Relaxed structures: Sc6BiSe3

Films of Sc6BiSe3 were cut with (010) or (100) faces. Each has the bulk's composition, and bare surfaces. Indices refer to the conventional cell of the ordered crystal (P21/m). The in-plane lattice was held at the bulk's, and all atoms relaxed.

Sc6BiSe3 (P21/m), relaxed in r2SCAN+rVV10:
{"group": "P2_1/m", "cell": {"a": 11.258, "b": 3.861, "c": 11.471, "beta": 115.84}, "sites": [["Bi", "2e", 0.0793, 0.75, 0.2266], ["Sc", "2e", 0.0686, 0.25, 0.4171], ["Sc", "2e", 0.0999, 0.75, 0.9661], ["Sc", "2e", 0.2091, 0.25, 0.7728], ["Sc", "2e", 0.288, 0.25, 0.2527], ["Sc", "2e", 0.3629, 0.75, 0.5096], ["Sc", "2e", 0.4481, 0.75, 0.0862], ["Se", "2e", 0.1761, 0.75, 0.5968], ["Se", "2e", 0.2756, 0.25, 0.0225], ["Se", "2e", 0.4751, 0.75, 0.3374]]}

The (010) surface of Sc6BiSe3 (P21/m), 7.7 Å film, relaxed in r2SCAN:
40
Lattice="11.4958 -0.0154 0 -4.9053 10.2078 0 0 0 18.7664" pbc="T T F"
Bi 2.499 0.939 6.07
Se 7.141 7.8 6.293
Se 2.28 5.219 6.427
Sc 11.019 0.396 6.524
Se 6.413 1.893 6.498
Sc 4.642 7.146 6.48
Sc 2.316 9.621 6.592
Sc -1.838 8.316 6.811
Sc 4.317 3.504 6.873
Se -1.104 2.946 7.828
Sc -0.216 5.623 7.775
Sc 1.575 2.907 8.066
Se 0.583 8.306 8.123
Sc 4.607 0.719 8.399
Sc 8.158 5.99 8.379
Se 5.297 5.4 8.615
Bi 4.351 9.283 8.55
Sc 7.906 2.159 8.75
Sc 2.683 6.634 8.723
Sc -4.094 9.062 8.796
Sc 10.685 1.131 9.97
Sc 3.908 3.558 10.044
Sc -1.315 8.034 10.017
Bi 2.239 0.909 10.216
Se 1.293 4.792 10.151
Sc -1.568 4.202 10.387
Sc 1.983 9.473 10.367
Se 6.007 1.887 10.643
Sc 5.015 7.286 10.7
Se 7.694 7.246 10.939
Sc 6.807 4.57 10.991
Sc 2.274 6.688 11.893
Sc 8.428 1.876 11.955
Sc 4.274 0.571 12.174
Sc -4.429 9.797 12.242
Sc 1.948 3.047 12.286
Se 4.311 4.974 12.339
Se 0.177 8.299 12.269
Se -0.55 2.393 12.473
Bi 4.091 9.254 12.697

The (100) surface of Sc6BiSe3 (P21/m), 10.0 Å film, relaxed in r2SCAN:
20
Lattice="3.8736 0 0 0 11.4958 0 0 0 21.5819" pbc="T T F"
Bi 2.905 2.135 6.442
Sc 2.905 10.811 6.513
Sc 0.968 4.235 6.964
Se 2.905 5.953 7.56
Se 0.968 9.809 7.885
Sc 0.968 1.112 8.569
Sc 0.968 7.145 8.95
Sc 2.905 3.885 9.57
Sc 2.905 9.881 9.753
Se 2.905 1.19 10.557
Se 0.968 5.414 11.025
Sc 0.968 8.219 11.829
Sc 0.968 2.719 12.012
Sc 2.905 10.955 12.632
Sc 2.905 5.492 13.012
Se 2.905 8.291 13.697
Se 0.968 0.651 14.022
Sc 2.905 2.369 14.618
Bi 0.968 4.469 15.14
Sc 0.968 7.288 15.069

The (100) surface of Sc6BiSe3 (P21/m), 10.0 Å film, relaxed in PBEsol:
20
Lattice="3.8437 0 0 0 11.3915 0 0 0 21.5819" pbc="T T F"
Bi 2.883 2.141 6.555
Sc 2.883 10.728 6.565
Sc 0.961 4.247 7.011
Se 2.883 5.933 7.603
Se 0.961 9.728 7.929
Sc 0.961 1.077 8.628
Sc 0.961 7.074 8.988
Sc 2.883 3.862 9.566
Sc 2.883 9.797 9.761
Se 2.883 1.217 10.568
Se 0.961 5.327 11.014
Sc 0.961 8.138 11.821
Sc 0.961 2.682 12.016
Sc 2.883 10.862 12.594
Sc 2.883 5.468 12.954
Se 2.883 8.207 13.653
Se 0.961 0.611 13.979
Sc 2.883 2.297 14.571
Bi 0.961 4.403 15.027
Sc 0.961 7.208 15.017

The (100) surface of Sc6BiSe3 (P21/m), 10.0 Å film, relaxed in r2SCAN+rVV10:
20
Lattice="3.8604 0 0 0 11.4687 0 0 0 21.5819" pbc="T T F"
Bi 2.895 2.125 6.471
Sc 2.895 10.775 6.507
Sc 0.965 4.229 6.964
Se 2.895 5.944 7.564
Se 0.965 9.794 7.902
Sc 0.965 1.11 8.587
Sc 0.965 7.138 8.948
Sc 2.895 3.876 9.568
Sc 2.895 9.863 9.761
Se 2.895 1.188 10.566
Se 0.965 5.4 11.016
Sc 0.965 8.194 11.821
Sc 0.965 2.713 12.014
Sc 2.895 10.919 12.634
Sc 2.895 5.478 12.994
Se 2.895 8.263 13.68
Se 0.965 0.644 14.018
Sc 2.895 2.359 14.618
Bi 0.965 4.463 15.111
Sc 0.965 7.282 15.075
